Crystal record: Mg2AsN3 (Cmc21)

The starting structure is a calculated one, made by putting other elements into a structure from the Materials Project or the Crystallography Open Database and relaxing it with the learned potential PET-OMat.

The geometry is from r2SCAN (our DFT code, 500 eV cutoff) under symmetry constraints. Single-point runs followed with the hybrid HSE06 (VASP).

Computing times, on virtual CPUs of a shared AMD EPYC server
Method | k-points | One run
r2SCAN (our DFT code) | 5×5×5 | 42 s on 1 CPU
r2SCAN+SOC (our DFT code) | 5×5×5 | 1.8 min on 1 CPU
HSE06 (VASP) | 3×3×3 | not given
DD-RSH-CAM (VASP) | 3×3×3 | not given
HSE06+BSE (VASP) | 6×6×6 | not given
One run is the wall time to compute the 12-atom cell from scratch, at fixed geometry with those k-points, plus any analysis of its bands, orbitals and charges, which differs between methods. One run of DD-RSH-CAM (VASP) leaves out the run for its permittivity. The time of a method with +BSE in its name includes its semilocal bands and screening, but not the run whose gap it borrows.

For the thermal conductivity, force constants were fitted to randomly displaced supercells, with k-meshes of their own, for the phonons' Boltzmann equation with three-phonon, four-phonon and isotope scattering. The crystal is perfect, ordered and at its 0 K volume, and conduction and scattering by electrons are left out. With r2SCAN or PBEsol, half of about 90 measured crystals came within a fifth and nine in ten within a factor of 2, not counting the softest and most anharmonic, for which no value is given. A random alloy can conduct several times less than an ordered one, and tens of times less if its masses differ widely. A learned potential lacks long-range dipole forces, and is typically 10 to 25% from DFT.

Method | Band gap (eV) | Formation energy (eV/atom) | Volume per atom (Å³) | Mean lattice thermal conductivity at 300 K (W/(m K))
r2SCAN | 3.26 | −0.657 | 11.97 | 42.1
HSE06 | 4.11 | n/a | n/a | n/a

In r2SCAN the gap is indirect; the valence edge is mainly N p. Local-orbital rev-vdW-DF2 in the program CP2K has no result, as it failed a test of convergence. Excitons were added by the Bethe-Salpeter equation (HSE06+BSE, in VASP), on r2SCAN bands moved rigidly to the gap of HSE06. The equation's k-mesh and limited bands can put its refractive index 5% off, or 10% near the absorption edge. HSE06's gap is often 1 to 3 eV too narrow in a wide-gap crystal, and about 1 eV in a thin film, which puts the excitons too low by as much, and an index up to 15% too high. In HSE06+BSE, the mean refractive index at 589 nm is 2.19. The cohesive energies that follow leave out zero-point motion and spin-orbit coupling. Auxiliary-field quantum Monte Carlo (AFQMC, in our DFT code with VASP) gives a cohesive energy of 4.15 ± 0.06 eV/atom at the r2SCAN geometry, while PBEsol gives 4.41, r2SCAN gives 4.10, Hartree-Fock gives 2.07 and the RPA on Hartree-Fock's orbitals gives 3.71.

At 0 K, r2SCAN finds no imaginary vibration at the zone centre.

The crystal is orthorhombic (Cmc21). Its primitive cell in fractional coordinates:
a, b, c = 5.736, 5.736, 5.036 Å; α, β, γ = 90°, 90°, 60.11°
N 0.6324 0.3676 0.8639
N 0.3676 0.6324 0.3639
N 0.961 0.3378 0.4103
N 0.039 0.6622 0.9103
N 0.6622 0.039 0.4103
N 0.3378 0.961 0.9103
Mg 0.0032 0.3291 0.9965
Mg 0.9968 0.6709 0.4965
Mg 0.6709 0.9968 0.9965
Mg 0.3291 0.0032 0.4965
As 0.6666 0.3334 0.497
As 0.3334 0.6666 0.997